Relaxed structures: TlCuHfS3

In TlCuHfS3, one S atom in 18 (3-fold site) was replaced by N, P or Br. All runs used one cell of 36 atoms, in which the atoms and the lattice relaxed.

N substituting for S (3-fold site) in TlCuHfS3 (Cmcm), 1 in 18, relaxed in r2SCAN:
36
Lattice="5.4969 7.1425 0.014 -5.4969 7.1425 0.014 0 0.019 9.768" pbc="T T T"
Hf -1.832 7.102 0.024
Hf 1.834 7.131 0.019
Hf -0.001 14.273 0.033
S -3.649 8.837 0.499
S -0.016 8.837 0.499
S 3.665 8.867 0.493
Tl 0.028 3.635 2.48
S -1.832 6.254 2.467
S 1.855 6.296 2.472
Cu -3.649 7.672 2.459
Cu -0.015 7.672 2.459
Cu 3.665 7.728 2.454
Tl 1.804 10.778 2.494
S -0.022 13.438 2.486
Tl -1.832 10.736 2.56
S -3.654 8.855 4.41
S -0.01 8.855 4.41
S 3.665 8.945 4.39
Hf -1.832 7.173 4.89
Hf 2.027 7.034 4.972
Hf 5.302 7.034 4.972
S -3.698 5.414 5.383
S 0.034 5.414 5.383
N 3.665 5.991 5.427
Tl 1.896 3.532 7.128
Tl -0.064 10.675 7.142
Tl -1.832 3.483 7.292
Cu -3.672 6.575 7.344
Cu 0.007 6.575 7.344
S -1.832 7.959 7.349
S 0.038 0.896 7.354
Cu 3.665 6.629 7.351
S 1.794 8.038 7.368
S -3.681 5.408 9.305
S 0.016 5.408 9.305
S 3.665 5.438 9.276

N substituting for S (3-fold site) in TlCuHfS3 (Cmcm), 1 in 18, relaxed in PBEsol:
36
Lattice="5.4164 7.0041 0.0195 -5.4164 7.0041 0.0195 0 0.0264 9.6206" pbc="T T T"
Hf -1.805 6.956 0.031
Hf 1.805 6.991 0.03
Hf 0 13.995 0.05
S -3.593 8.706 0.499
S -0.018 8.706 0.499
S 3.611 8.738 0.5
Tl 0.028 3.533 2.427
S -1.805 6.085 2.44
S 1.826 6.124 2.445
Cu -3.595 7.51 2.424
Cu -0.016 7.51 2.424
Cu 3.611 7.561 2.427
Tl 1.778 10.537 2.447
Tl -1.805 10.496 2.49
S -0.02 13.128 2.464
S -3.613 8.72 4.345
S 0.003 8.72 4.345
S 3.611 8.804 4.331
Hf -1.805 7.037 4.824
Hf 1.983 6.901 4.908
Hf 5.239 6.901 4.908
S -3.632 5.272 5.31
S 0.021 5.272 5.31
N 3.611 5.839 5.382
Tl 1.894 3.532 7.002
Tl -0.088 10.536 7.022
S 0.047 0.937 7.244
Tl -1.805 3.444 7.201
Cu -3.616 6.464 7.241
Cu 0.005 6.464 7.241
S -1.805 7.858 7.247
Cu 3.611 6.545 7.266
S 1.758 7.941 7.263
S 3.611 5.3 9.146
S -3.629 5.262 9.165
S 0.018 5.262 9.165

P substituting for S (3-fold site) in TlCuHfS3 (Cmcm), 1 in 18, relaxed in r2SCAN:
36
Lattice="5.5298 7.1751 0.0087 -5.5298 7.1751 0.0087 0 0.0121 9.7722" pbc="T T T"
Hf -1.843 7.206 0.02
S -3.694 8.902 0.498
S 0.008 8.902 0.498
S 3.687 8.896 0.496
Tl 0.011 3.673 2.412
S 1.829 6.332 2.447
Cu 3.687 7.717 2.45
Tl 1.832 10.848 2.421
S -1.843 6.331 2.459
Cu -3.673 7.741 2.452
Cu -0.013 7.741 2.452
S 0.014 13.507 2.455
Tl -1.843 10.966 2.734
S -3.701 8.886 4.414
S 0.015 8.886 4.414
S 3.687 8.876 4.409
Hf 1.885 7.119 4.921
Hf -1.843 7.205 4.897
Hf -0.041 14.294 4.93
P 3.687 5.338 5.393
S -3.663 5.456 5.391
S -0.024 5.456 5.391
Tl 1.864 3.564 7.186
Tl -0.021 10.739 7.195
S -0.003 0.85 7.332
Cu -3.675 6.642 7.335
Cu -0.012 6.642 7.335
Cu 3.687 6.596 7.289
S 1.846 8.025 7.341
S -1.843 8.053 7.34
Tl -1.843 3.48 7.357
S -3.674 5.484 9.3
S -0.012 5.484 9.3
S 3.687 5.485 9.297
Hf -5.525 7.19 9.773
Hf 1.838 7.19 9.773

P substituting for S (3-fold site) in TlCuHfS3 (Cmcm), 1 in 18, relaxed in PBEsol:
36
Lattice="5.4432 7.0281 -0.0034 -5.4432 7.0281 -0.0034 0 -0.0045 9.6232" pbc="T T T"
Hf -1.814 7.055 0.007
S -3.634 8.766 0.487
S 0.005 8.766 0.487
S 3.629 8.76 0.483
Tl 0.007 3.556 2.383
S -1.814 6.147 2.409
S 1.803 6.147 2.394
Cu 3.629 7.541 2.4
Cu -3.618 7.561 2.404
Cu -0.011 7.561 2.404
Tl 1.808 10.584 2.38
S 0.012 13.175 2.391
Tl -1.814 10.69 2.644
S -3.648 8.74 4.334
S 0.019 8.74 4.334
S 3.629 8.736 4.325
Hf -1.814 7.046 4.811
Hf 1.85 6.97 4.826
Hf -0.035 13.998 4.823
P 3.629 5.175 5.3
S -3.606 5.289 5.299
S -0.023 5.289 5.299
Tl 1.838 3.508 7.081
Tl -0.023 10.536 7.077
S -0.001 0.874 7.217
Tl -1.814 3.436 7.24
Cu -3.618 6.508 7.211
Cu -0.01 6.508 7.211
Cu 3.629 6.472 7.178
S -1.814 7.925 7.217
S 1.815 7.902 7.214
S -3.618 5.312 9.14
S -0.01 5.312 9.14
S 3.629 5.31 9.139
Hf 0.005 0.001 9.611
Hf 1.81 7.029 9.607

Br substituting for S (3-fold site) in TlCuHfS3 (Cmcm), 1 in 18, spin-polarized, relaxed in r2SCAN:
36
Lattice="5.5636 7.161 -0.0199 -5.5636 7.161 -0.0199 0 -0.0272 9.7847" pbc="T T T"
Hf 1.855 7.155 -0.006
Hf 0 14.316 -0.026
S -3.711 8.876 0.448
S 0.002 8.876 0.448
S 3.709 8.87 0.46
Tl -1.855 10.805 2.173
S -1.855 6.334 2.411
S 1.843 6.321 2.437
Cu -3.717 7.741 2.419
Cu 0.007 7.741 2.419
Cu 3.709 7.717 2.428
Tl 1.881 10.857 2.439
S 0.012 13.482 2.417
Tl -0.027 3.696 2.459
S -3.667 8.931 4.367
S -0.042 8.931 4.367
S 3.709 8.851 4.402
Hf -5.416 7.266 4.819
Hf 1.707 7.266 4.819
Hf -1.855 7.114 4.878
Br 3.709 5.272 5.341
S -3.715 5.434 5.336
S 0.006 5.434 5.336
Tl -1.855 3.471 7.228
S 0.004 0.794 7.319
Cu -3.696 6.556 7.316
Cu -0.013 6.556 7.316
S -1.855 7.982 7.315
S 1.851 7.955 7.299
Tl 1.791 3.375 7.533
Cu 3.709 6.667 7.463
Tl 0.064 10.536 7.514
S -3.711 5.403 9.279
S 0.002 5.403 9.279
S 3.709 5.389 9.306
Hf -1.855 7.108 9.741

Br substituting for S (3-fold site) in TlCuHfS3 (Cmcm), 1 in 18, spin-polarized, relaxed in PBEsol:
36
Lattice="5.4747 7.0289 -0.0103 -5.4747 7.0289 -0.0103 0 -0.014 9.6385" pbc="T T T"
Hf 1.826 7.022 0.002
Hf -0.001 14.051 -0.009
S -3.654 8.756 0.456
S 0.005 8.756 0.456
S 3.65 8.751 0.469
Tl -1.825 10.581 2.158
Tl -0.024 3.582 2.41
S -1.825 6.166 2.385
S 1.814 6.159 2.413
Cu -3.651 7.578 2.392
Cu 0.002 7.578 2.392
Cu 3.65 7.557 2.403
Tl 1.849 10.611 2.399
S 0.011 13.188 2.402
S 3.65 8.744 4.336
S -3.603 8.806 4.305
S -0.047 8.806 4.305
Hf -1.825 6.985 4.814
Hf -5.344 7.137 4.759
Hf 1.694 7.137 4.759
Br 3.65 5.152 5.267
S -3.662 5.298 5.275
S 0.012 5.298 5.275
S 0.001 0.839 7.212
Tl -1.825 3.462 7.153
Cu -3.638 6.469 7.215
Cu -0.012 6.469 7.215
S -1.825 7.896 7.21
S 1.824 7.868 7.202
Cu 3.65 6.553 7.337
Tl 1.756 3.367 7.436
Tl 0.069 10.396 7.425
S -3.65 5.275 9.145
S 0 5.275 9.145
S 3.65 5.259 9.166
Hf -1.825 6.998 9.607

Br substituting for S (3-fold site) in TlCuHfS3 (Cmcm), 1 in 18, spin-polarized, relaxed in HSE06 (doubtful):
36
Lattice="5.5894 7.2223 -0.0275 -5.5894 7.2223 -0.0275 0 -0.0377 9.8067" pbc="T T T"
Hf 1.863 7.219 -0.008
Hf 0 14.441 -0.036
S -3.723 8.934 0.422
S -0.003 8.934 0.422
S 3.726 8.924 0.436
Tl -1.863 10.919 2.132
S -1.863 6.383 2.406
S 1.843 6.375 2.437
Cu -3.727 7.81 2.413
Cu 0 7.81 2.413
Cu 3.726 7.776 2.425
S 0.021 13.597 2.409
Tl -0.027 3.753 2.493
Tl 1.89 10.976 2.466
S 3.726 8.871 4.436
S -3.678 8.998 4.381
S -0.048 8.998 4.381
Hf -5.407 7.325 4.828
Hf 1.681 7.325 4.828
Hf -1.863 7.178 4.872
Br 3.726 5.339 5.331
S -3.73 5.485 5.325
S 0.003 5.485 5.325
Tl -1.863 3.458 7.19
S 0.01 0.799 7.338
Cu -3.714 6.6 7.329
Cu -0.012 6.6 7.329
S -1.863 8.041 7.324
S 1.853 8.021 7.311
Cu 3.726 6.714 7.451
Tl 0.059 10.587 7.53
Tl 1.804 3.365 7.557
S -3.732 5.46 9.312
S 0.006 5.46 9.312
S 3.726 5.453 9.334
Hf -1.863 7.154 9.749
